Relaxed structures: LaSn

The outermost plane of La on both faces of a (001) film of LaSn was replaced by Sr, Ba or Eu. The film has 12 atoms in its cell. They relaxed, at the in-plane lattice that an earlier step gave it.

A (001) film of LaSn, about 13 Å thick, relaxed in PBEsol (our DFT code):
12
Lattice="6.3823 0.0001 0 -1.7819 4.4237 0 0 0 23.9584" pbc="T T F"
Sn 4.778 1.924 6.39
La 1.473 0.593 6.514
La 3.096 3.818 8.628
Sn 0.028 2.582 8.683
La 1.495 0.602 10.882
Sn 4.523 1.822 10.888
Sn 0.077 2.602 13.07
La 3.105 3.822 13.076
La 1.505 0.606 15.33
Sn 4.572 1.842 15.275
La 3.127 3.83 17.444
Sn -0.177 2.499 17.568

A (001) film of LaSn, about 13 Å thick, relaxed in vdW-DF3-opt1 (Quantum ESPRESSO):
12
Lattice="6.3823 0.0001 0 -1.7819 4.4237 0 0 0 23.9584" pbc="T T F"
Sn 4.773 1.923 6.377
La 1.475 0.594 6.493
La 3.096 3.818 8.621
Sn 0.034 2.585 8.671
La 1.494 0.602 10.879
Sn 4.514 1.818 10.886
Sn 0.086 2.605 13.073
La 3.107 3.822 13.079
La 1.504 0.606 15.337
Sn 4.566 1.839 15.288
La 3.126 3.83 17.465
Sn -0.173 2.501 17.581

A (001) film of LaSn, about 13 Å thick, relaxed in r2SCAN (our DFT code):
12
Lattice="6.3823 0.0001 0 -1.7819 4.4237 0 0 0 23.9584" pbc="T T F"
Sn 4.766 1.92 6.273
La 1.457 0.587 6.361
Sn 0.021 2.579 8.58
La 3.091 3.816 8.562
La 1.489 0.6 10.848
Sn 4.505 1.815 10.875
Sn 0.095 2.609 13.083
La 3.112 3.824 13.11
La 1.509 0.608 15.396
Sn 4.58 1.845 15.378
La 3.143 3.837 17.598
Sn -0.166 2.504 17.685

A (001) film of LaSn, about 13 Å thick, with Sr for the outermost La, relaxed in PBEsol (our DFT code):
12
Lattice="6.3823 0.0001 0 -1.7819 4.4237 0 0 0 24.1787" pbc="T T F"
Sr 1.433 0.577 6.385
Sn 4.661 1.877 6.485
La 3.038 3.794 8.748
Sn -0.077 2.54 8.769
La 1.485 0.598 10.968
Sn 4.518 1.82 11.006
Sn 0.083 2.604 13.173
La 3.116 3.826 13.211
La 1.563 0.63 15.431
Sn 4.677 1.884 15.41
Sn -0.06 2.546 17.694
Sr 3.168 3.847 17.794

A (001) film of LaSn, about 13 Å thick, with Sr for the outermost La, relaxed in r2SCAN (our DFT code):
12
Lattice="6.3823 0.0001 0 -1.7819 4.4237 0 0 0 24.1787" pbc="T T F"
Sr 1.457 0.587 6.229
Sn 4.701 1.894 6.364
Sn -0.069 2.543 8.691
La 3.058 3.802 8.652
La 1.489 0.6 10.948
Sn 4.512 1.817 10.969
Sn 0.089 2.606 13.21
La 3.112 3.824 13.23
La 1.542 0.621 15.526
Sn 4.669 1.881 15.488
Sn -0.101 2.53 17.815
Sr 3.143 3.837 17.949

A (001) film of LaSn, about 13 Å thick, with Ba for the outermost La, relaxed in PBEsol (our DFT code):
12
Lattice="6.3823 0.0001 0 -1.7819 4.4237 0 0 0 24.1787" pbc="T T F"
Ba 1.34 0.54 6.168
Sn 4.53 1.825 6.567
Sn -0.115 2.524 8.751
La 2.975 3.769 8.792
La 1.473 0.593 10.953
Sn 4.521 1.821 11.017
Sn 0.08 2.603 13.162
La 3.127 3.83 13.226
La 1.626 0.655 15.386
Sn 4.716 1.899 15.428
Sn 0.07 2.599 17.611
Ba 3.26 3.884 18.011

A (001) film of LaSn, about 13 Å thick, with Ba for the outermost La, relaxed in vdW-DF3-opt1 (Quantum ESPRESSO):
12
Lattice="6.3823 0.0001 0 -1.7819 4.4237 0 0 0 24.1787" pbc="T T F"
Ba 1.343 0.541 6.148
Sn 4.534 1.826 6.553
Sn -0.109 2.527 8.744
La 2.979 3.771 8.776
La 1.473 0.593 10.95
Sn 4.514 1.818 11.012
Sn 0.086 2.605 13.167
La 3.127 3.83 13.228
La 1.622 0.653 15.403
Sn 4.71 1.897 15.434
Sn 0.067 2.598 17.626
Ba 3.257 3.883 18.03

A (001) film of LaSn, about 13 Å thick, with Ba for the outermost La, relaxed in r2SCAN (our DFT code):
12
Lattice="6.3823 0.0001 0 -1.7819 4.4237 0 0 0 24.1787" pbc="T T F"
Ba 1.407 0.567 5.988
Sn 4.61 1.857 6.435
Sn -0.086 2.536 8.683
La 3.021 3.788 8.678
La 1.484 0.598 10.938
Sn 4.52 1.821 10.977
Sn 0.08 2.603 13.202
La 3.116 3.826 13.24
La 1.579 0.636 15.501
Sn 4.687 1.888 15.496
Sn -0.009 2.567 17.744
Ba 3.194 3.857 18.191

A (001) film of LaSn, about 13 Å thick, with Eu for the outermost La, spin-polarized, relaxed in PBEsol (our DFT code):
12
Lattice="6.3823 0.0001 0 -1.7819 4.4237 0 0 0 24.1787" pbc="T T F"
Eu 1.395 0.562 6.524
Sn 4.663 1.878 6.487
La 3.033 3.792 8.736
Sn -0.069 2.543 8.771
La 1.482 0.597 10.969
Sn 4.521 1.821 11.004
Sn 0.079 2.603 13.174
La 3.118 3.827 13.21
La 1.568 0.632 15.443
Sn 4.669 1.881 15.408
Sn -0.063 2.545 17.692
Eu 3.205 3.862 17.655

A (001) film of LaSn, about 13 Å thick, with Eu for the outermost La, spin-polarized, relaxed in r2SCAN (our DFT code):
12
Lattice="6.3823 0.0001 0 -1.7819 4.4237 0 0 0 24.1787" pbc="T T F"
Eu 1.452 0.585 6.339
Sn 4.73 1.905 6.372
La 3.083 3.812 8.627
Sn -0.022 2.562 8.69
La 1.522 0.613 10.964
Sn 4.577 1.844 10.958
Sn 0.023 2.58 13.22
La 3.078 3.811 13.214
Sn 4.622 1.862 15.489
La 1.518 0.611 15.552
Sn -0.13 2.518 17.807
Eu 3.148 3.839 17.84
